Relaxed structures: RuSe2

In RuSe2, every Se atom was replaced by S or Te. Each began in the structure of RuSe2, and the atoms and the lattice relaxed within its symmetry.

RuSe2 (Pa-3), relaxed in optB88-vdW (VASP):
{"group": "Pa-3", "cell": {"a": 6.023}, "sites": [["Ru", "4a", 0, 0, 0], ["Se", "8c", 0.1213, 0.6213, 0.8787]]}

RuSe2 (Pa-3), relaxed in AM05 (SIESTA):
{"group": "Pa-3", "cell": {"a": 5.959}, "sites": [["Ru", "4a", 0, 0, 0], ["Se", "8c", 0.1227, 0.6227, 0.8773]]}

RuTe2 (Pa-3), relaxed in optB88-vdW (VASP):
{"group": "Pa-3", "cell": {"a": 6.489}, "sites": [["Ru", "4a", 0, 0, 0], ["Te", "8c", 0.1276, 0.6276, 0.8724]]}

RuTe2 (Pa-3), relaxed in AM05 (SIESTA):
{"group": "Pa-3", "cell": {"a": 6.412}, "sites": [["Ru", "4a", 0, 0, 0], ["Te", "8c", 0.1286, 0.6286, 0.8714]]}

RuS2 (Pa-3), held on the lattice of RuSe2, relaxed in r2SCAN (our DFT code):
{"group": "Pa-3", "cell": {"a": 5.971}, "sites": [["Ru", "4a", 0, 0, 0], ["S", "8c", 0.1109, 0.6109, 0.8891]]}
